Relaxed structures: TiNb2TaSi4

One point defect at a time was put into TiNb2TaSi4: Ti vacancy; Si-on-Ti antisite; Ti-on-Nb antisite (next to 6 Si and 4 Ti). The perfect cell has 32 atoms. Its lattice was held, and the atoms relaxed.

A neutral Ti vacancy in TiNb2TaSi4 (Pmm2), 32-atom cell, relaxed in PBEsol (Quantum ESPRESSO):
{"group": "Fmm2", "cell": {"a": 13.404, "b": 15.582, "c": 9.376}, "sites": [["Nb", "8b", 0.25, 0.25, 0.3752], ["Nb", "8c", 0, 0.2467, 0.3742], ["Nb", "8d", 0.1213, 0, 0.638], ["Nb", "8d", 0.1262, 0, 0.1207], ["Si", "8c", 0, 0.1217, 0.1772], ["Si", "8c", 0, 0.126, 0.6846], ["Si", "16e", 0.1159, 0.1199, 0.9085], ["Si", "16e", 0.1268, 0.1217, 0.4256], ["Si", "16e", 0.2493, 0.1231, 0.6816], ["Ta", "16e", 0.125, 0.2476, 0.1219], ["Ti", "4a", 0, 0, 0.3796], ["Ti", "8d", 0.248, 0, 0.8821]]}

A neutral Si-on-Ti antisite in TiNb2TaSi4 (Pmm2), 32-atom cell, relaxed in PBEsol (Quantum ESPRESSO):
{"group": "Fmm2", "cell": {"a": 13.404, "b": 15.582, "c": 9.376}, "sites": [["Nb", "8b", 0.25, 0.25, 0.3743], ["Nb", "8c", 0, 0.2486, 0.3766], ["Nb", "8d", 0.1211, 0, 0.6359], ["Nb", "8d", 0.1235, 0, 0.1176], ["Si", "4a", 0, 0, 0.8815], ["Si", "8c", 0, 0.1226, 0.1939], ["Si", "8c", 0, 0.1296, 0.6589], ["Si", "16e", 0.1224, 0.1236, 0.9134], ["Si", "16e", 0.1268, 0.1229, 0.4263], ["Si", "16e", 0.2492, 0.1222, 0.6806], ["Ta", "16e", 0.1257, 0.2461, 0.1233], ["Ti", "4a", 0, 0, 0.3841], ["Ti", "8d", 0.2495, 0, 0.8787]]}

A neutral Ti-on-Nb antisite (next to 6 Si and 4 Ti) in TiNb2TaSi4 (Pmm2), 32-atom cell, relaxed in PBEsol (Quantum ESPRESSO):
{"group": "Fmm2", "cell": {"a": 13.404, "b": 15.582, "c": 9.376}, "sites": [["Nb", "4a", 0, 0, 0.2506], ["Nb", "8d", 0.2493, 0, 0.7522], ["Nb", "16e", 0.1249, 0.2496, 0.0011], ["Si", "8c", 0, 0.122, 0.0405], ["Si", "8c", 0, 0.1231, 0.553], ["Si", "16e", 0.1232, 0.1238, 0.8], ["Si", "16e", 0.1252, 0.1234, 0.3053], ["Si", "16e", 0.2495, 0.1228, 0.5443], ["Ta", "8b", 0.25, 0.25, 0.2499], ["Ta", "8c", 0, 0.2483, 0.2497], ["Ti", "4a", 0, 0, 0.7544], ["Ti", "8d", 0.1239, 0, 0.5052], ["Ti", "8d", 0.1256, 0, 0.0016]]}
